TiV2MoS6 (R3)

This crystal was modelled from TiV2MoO6 (R3) by replacing O by S.

Method
Our DFT code relaxed the cell in r2SCAN, with our DFT code's soft PAW datasets, plane waves to 500 eV, Gaussian smearing of 0.1 eV. A copy was also relaxed with the hybrid HSE06 (our DFT code) and PBEsol (our DFT code).

Computing times, on virtual CPUs of a shared AMD EPYC server
Method | k-points | One run
r2SCAN (our DFT code) | 6×6×6 | 61 s on 1 CPU
PBEsol (our DFT code) | 6×6×6 | 33 s on 1 CPU
TASK (VASP) | 6×6×6 | not given
HSE06 (our DFT code) | 6×6×6 | 82 s on 4 CPUs
PBEsol+DMFT (w2dynamics) | 8×8×8 | not given
One run is the wall time to compute the 10-atom cell from scratch, at fixed geometry with those k-points, plus any analysis of its bands, orbitals and charges, which differs between methods. DMFT's k-points and times are for primitive cells, which can have fewer atoms, and one run covers its bands and all the iterations of its loop.

The formation energy's elemental references include the S8 molecule. HSE06 tends to make a metal's bands too wide and its moments too large, so a GGA is often nearer to measurement. The density of states is a broadened average over interpolated bands, and can be 20% or more from the value at the Fermi level itself.

Structure
{"space_group": "R3 (No. 146, hexagonal axes)", "abc_angstrom": [5.796, 5.796, 16.909], "angles": [90, 90, 120], "sites": [["S", "9b", 0.3447, 0.3326, 0.1021], ["S", "9b", 0.3289, 0.0035, 0.2685], ["Ti", "3a", 0, 0, 0.0175], ["V", "3a", 0, 0, 0.1855], ["V", "3a", 0, 0, 0.6833], ["Mo", "3a", 0, 0, 0.5175]]}

Stability
At 0 K, r2SCAN finds no imaginary vibration at the zone centre.

Properties
Property | Method and value
Formation energy (eV/atom) | r2SCAN gives −1.100, HSE06 gives −0.984, PBEsol gives −1.052
Volume per atom (Å³) | r2SCAN gives 16.40, HSE06 gives 15.92, PBEsol gives 15.78
Density of states at E_F (states/eV per atom) | r2SCAN gives 0.70, HSE06 gives 0.37, PBEsol gives 0.60
Highest phonon at Γ (cm⁻¹) | r2SCAN gives 421, PBEsol gives 435

It has no band gap in r2SCAN. It has none in HSE06 either. The hybrid HISS in our DFT code has no result, as its electronic state failed the program's own checks. Dynamical mean-field theory (PBEsol+DMFT in w2dynamics; U = 3.7 eV and J = 0.53 eV on Mo d; U = 4.6 eV and J = 0.57 eV on Ti d; U = 5.8 eV and J = 0.64 eV on V d; a static U of 3 eV on S p) describes the paramagnet at 600 K. Such results depend on U and J, and some true Mott insulators stay metals. The paramagnet is a bad metal, in which d electrons of V scatter too strongly to form quasiparticles, so it has no mass enhancement. It has unscreened d moments of up to 1.9 μB.